Relaxed structures: Si3N4

A uniaxial stress strained Si3N4 along [11-20]. Positive strain is tensile. The atoms and the rest of the lattice relaxed, so that the only stress is the imposed one.

Si3N4 (P63/m), relaxed in MS1 (VASP):
{"group": "P6_3/m", "cell": {"a": 7.619, "c": 2.91}, "sites": [["N", "2d", "1/3", "2/3", 0.75], ["N", "6h", 0.031, 0.701, 0.25], ["Si", "6h", 0.1752, 0.7692, 0.75]]}

Si3N4 (P63/m), -0.75% uniaxial strain along [11-20], relaxed in r2SCAN (our DFT code):
{"group": "P2_1/m", "cell": {"a": 7.549, "b": 2.908, "c": 7.609, "beta": 119.73}, "sites": [["N", "2e", 0.0307, 0.25, 0.701], ["N", "2e", 0.3005, 0.25, 0.3324], ["N", "2e", 0.3287, 0.75, 0.0312], ["N", "2e", 0.3338, 0.75, 0.6677], ["Si", "2e", 0.1747, 0.75, 0.7701], ["Si", "2e", 0.2323, 0.75, 0.4082], ["Si", "2e", 0.405, 0.25, 0.1749]]}

Si3N4 (P63/m), -0.75% uniaxial strain along [11-20], relaxed in PBEsol (our DFT code):
{"group": "P2_1/m", "cell": {"a": 7.568, "b": 2.913, "c": 7.629, "beta": 119.73}, "sites": [["N", "2e", 0.029, 0.25, 0.6997], ["N", "2e", 0.302, 0.25, 0.3321], ["N", "2e", 0.3284, 0.75, 0.0296], ["N", "2e", 0.3337, 0.75, 0.6678], ["Si", "2e", 0.1731, 0.75, 0.7684], ["Si", "2e", 0.2343, 0.75, 0.4086], ["Si", "2e", 0.4054, 0.25, 0.1734]]}

Si3N4 (P63/m), -0.75% uniaxial strain along [11-20], relaxed in MS1 (VASP):
{"group": "P2_1/m", "cell": {"a": 7.562, "b": 2.913, "c": 7.622, "beta": 119.73}, "sites": [["N", "2e", 0.0301, 0.25, 0.7009], ["N", "2e", 0.3007, 0.25, 0.3321], ["N", "2e", 0.3283, 0.75, 0.0308], ["N", "2e", 0.3338, 0.75, 0.6678], ["Si", "2e", 0.1742, 0.75, 0.7697], ["Si", "2e", 0.2329, 0.75, 0.4083], ["Si", "2e", 0.405, 0.25, 0.1745]]}

Si3N4 (P63/m), -0.75% uniaxial strain along [11-20], relaxed in LDA (CP2K):
{"group": "P2_1/m", "cell": {"a": 7.511, "b": 2.893, "c": 7.572, "beta": 119.73}, "sites": [["N", "2e", 0.0284, 0.25, 0.6987], ["N", "2e", 0.303, 0.25, 0.3327], ["N", "2e", 0.3288, 0.75, 0.0291], ["N", "2e", 0.3338, 0.75, 0.6678], ["Si", "2e", 0.1724, 0.75, 0.7677], ["Si", "2e", 0.2349, 0.75, 0.4086], ["Si", "2e", 0.4052, 0.25, 0.1727]]}

Si3N4 (P63/m), -1.5% uniaxial strain along [11-20], relaxed in r2SCAN (our DFT code):
{"group": "P2_1/m", "cell": {"a": 7.492, "b": 2.911, "c": 7.613, "beta": 119.46}, "sites": [["N", "2e", 0.03, 0.25, 0.7011], ["N", "2e", 0.302, 0.25, 0.3345], ["N", "2e", 0.327, 0.75, 0.0313], ["N", "2e", 0.3342, 0.75, 0.6688], ["Si", "2e", 0.1738, 0.75, 0.7709], ["Si", "2e", 0.2341, 0.75, 0.4103], ["Si", "2e", 0.404, 0.25, 0.1745]]}

Si3N4 (P63/m), -1.5% uniaxial strain along [11-20], relaxed in PBEsol (our DFT code):
{"group": "P2_1/m", "cell": {"a": 7.51, "b": 2.916, "c": 7.633, "beta": 119.46}, "sites": [["N", "2e", 0.0283, 0.25, 0.6998], ["N", "2e", 0.3036, 0.25, 0.3343], ["N", "2e", 0.3267, 0.75, 0.0297], ["N", "2e", 0.3341, 0.75, 0.6689], ["Si", "2e", 0.1722, 0.75, 0.7692], ["Si", "2e", 0.2362, 0.75, 0.4109], ["Si", "2e", 0.4044, 0.25, 0.173]]}

Si3N4 (P63/m), -1.5% uniaxial strain along [11-20], relaxed in MS1 (VASP):
{"group": "P2_1/m", "cell": {"a": 7.504, "b": 2.915, "c": 7.626, "beta": 119.46}, "sites": [["N", "2e", 0.0295, 0.25, 0.701], ["N", "2e", 0.3023, 0.25, 0.3343], ["N", "2e", 0.3267, 0.75, 0.0309], ["N", "2e", 0.3342, 0.75, 0.6689], ["Si", "2e", 0.1734, 0.75, 0.7705], ["Si", "2e", 0.2346, 0.75, 0.4105], ["Si", "2e", 0.404, 0.25, 0.1741]]}

Si3N4 (P63/m), -1.5% uniaxial strain along [11-20], relaxed in LDA (CP2K):
{"group": "P2_1/m", "cell": {"a": 7.454, "b": 2.895, "c": 7.577, "beta": 119.46}, "sites": [["N", "2e", 0.0277, 0.25, 0.6988], ["N", "2e", 0.3047, 0.25, 0.3349], ["N", "2e", 0.327, 0.75, 0.0292], ["N", "2e", 0.3343, 0.75, 0.6691], ["Si", "2e", 0.1715, 0.75, 0.7686], ["Si", "2e", 0.2369, 0.75, 0.411], ["Si", "2e", 0.4041, 0.25, 0.1723]]}

Si3N4 (P63/m), -2.25% uniaxial strain along [11-20], relaxed in r2SCAN (our DFT code):
{"group": "P2_1/m", "cell": {"a": 7.435, "b": 2.914, "c": 7.616, "beta": 119.19}, "sites": [["N", "2e", 0.0294, 0.25, 0.7013], ["N", "2e", 0.3035, 0.25, 0.3367], ["N", "2e", 0.3253, 0.75, 0.0314], ["N", "2e", 0.3346, 0.75, 0.67], ["Si", "2e", 0.173, 0.75, 0.7717], ["Si", "2e", 0.2359, 0.75, 0.4126], ["Si", "2e", 0.4029, 0.25, 0.1741]]}

Si3N4 (P63/m), -2.25% uniaxial strain along [11-20], relaxed in PBEsol (our DFT code):
{"group": "P2_1/m", "cell": {"a": 7.453, "b": 2.919, "c": 7.637, "beta": 119.19}, "sites": [["N", "2e", 0.0275, 0.25, 0.7], ["N", "2e", 0.3053, 0.25, 0.3366], ["N", "2e", 0.3249, 0.75, 0.0299], ["N", "2e", 0.3345, 0.75, 0.6701], ["Si", "2e", 0.1713, 0.75, 0.7701], ["Si", "2e", 0.2381, 0.75, 0.4132], ["Si", "2e", 0.4034, 0.25, 0.1726]]}

Si3N4 (P63/m), -2.25% uniaxial strain along [11-20], relaxed in MS1 (VASP):
{"group": "P2_1/m", "cell": {"a": 7.447, "b": 2.918, "c": 7.629, "beta": 119.19}, "sites": [["N", "2e", 0.0289, 0.25, 0.7013], ["N", "2e", 0.3038, 0.25, 0.3364], ["N", "2e", 0.325, 0.75, 0.031], ["N", "2e", 0.3346, 0.75, 0.67], ["Si", "2e", 0.1725, 0.75, 0.7714], ["Si", "2e", 0.2364, 0.75, 0.4126], ["Si", "2e", 0.4031, 0.25, 0.1737]]}

Si3N4 (P63/m), -2.25% uniaxial strain along [11-20], relaxed in LDA (CP2K):
{"group": "P2_1/m", "cell": {"a": 7.397, "b": 2.898, "c": 7.581, "beta": 119.18}, "sites": [["N", "2e", 0.0269, 0.25, 0.699], ["N", "2e", 0.3065, 0.25, 0.3374], ["N", "2e", 0.3251, 0.75, 0.0293], ["N", "2e", 0.3347, 0.75, 0.6704], ["Si", "2e", 0.1704, 0.75, 0.7695], ["Si", "2e", 0.2389, 0.75, 0.4134], ["Si", "2e", 0.403, 0.25, 0.1719]]}

Si3N4 (P63/m), -2.25% uniaxial strain along [11-20], other dimensions held, relaxed in r2SCAN (our DFT code):
{"group": "P2_1/m", "cell": {"a": 7.435, "b": 2.906, "c": 7.563, "beta": 119.44}, "sites": [["N", "2e", 0.0293, 0.25, 0.7007], ["N", "2e", 0.3028, 0.25, 0.3348], ["N", "2e", 0.3263, 0.75, 0.0308], ["N", "2e", 0.3343, 0.75, 0.6692], ["Si", "2e", 0.1726, 0.75, 0.7702], ["Si", "2e", 0.2354, 0.75, 0.4108], ["Si", "2e", 0.4036, 0.25, 0.1735]]}

Si3N4 (P63/m), -2.25% uniaxial strain along [11-20], other dimensions held, relaxed in PBEsol (our DFT code):
{"group": "P2_1/m", "cell": {"a": 7.453, "b": 2.91, "c": 7.582, "beta": 119.44}, "sites": [["N", "2e", 0.0273, 0.25, 0.6993], ["N", "2e", 0.3045, 0.25, 0.3347], ["N", "2e", 0.3259, 0.75, 0.0291], ["N", "2e", 0.3342, 0.75, 0.6693], ["Si", "2e", 0.1708, 0.75, 0.7683], ["Si", "2e", 0.2377, 0.75, 0.4113], ["Si", "2e", 0.404, 0.25, 0.1718]]}

Si3N4 (P63/m), -2.25% uniaxial strain along [11-20], other dimensions held, relaxed in MS1 (VASP):
{"group": "P2_1/m", "cell": {"a": 7.447, "b": 2.91, "c": 7.576, "beta": 119.44}, "sites": [["N", "2e", 0.0288, 0.25, 0.7008], ["N", "2e", 0.3031, 0.25, 0.3347], ["N", "2e", 0.326, 0.75, 0.0305], ["N", "2e", 0.3342, 0.75, 0.6693], ["Si", "2e", 0.1722, 0.75, 0.77], ["Si", "2e", 0.2359, 0.75, 0.4109], ["Si", "2e", 0.4037, 0.25, 0.1731]]}

Si3N4 (P63/m), -2.25% uniaxial strain along [11-20], other dimensions held, relaxed in LDA (CP2K):
{"group": "P2_1/m", "cell": {"a": 7.397, "b": 2.89, "c": 7.525, "beta": 119.44}, "sites": [["N", "2e", 0.0268, 0.25, 0.6983], ["N", "2e", 0.3055, 0.25, 0.3352], ["N", "2e", 0.3263, 0.75, 0.0285], ["N", "2e", 0.3343, 0.75, 0.6695], ["Si", "2e", 0.17, 0.75, 0.7677], ["Si", "2e", 0.2384, 0.75, 0.4114], ["Si", "2e", 0.4037, 0.25, 0.1711]]}
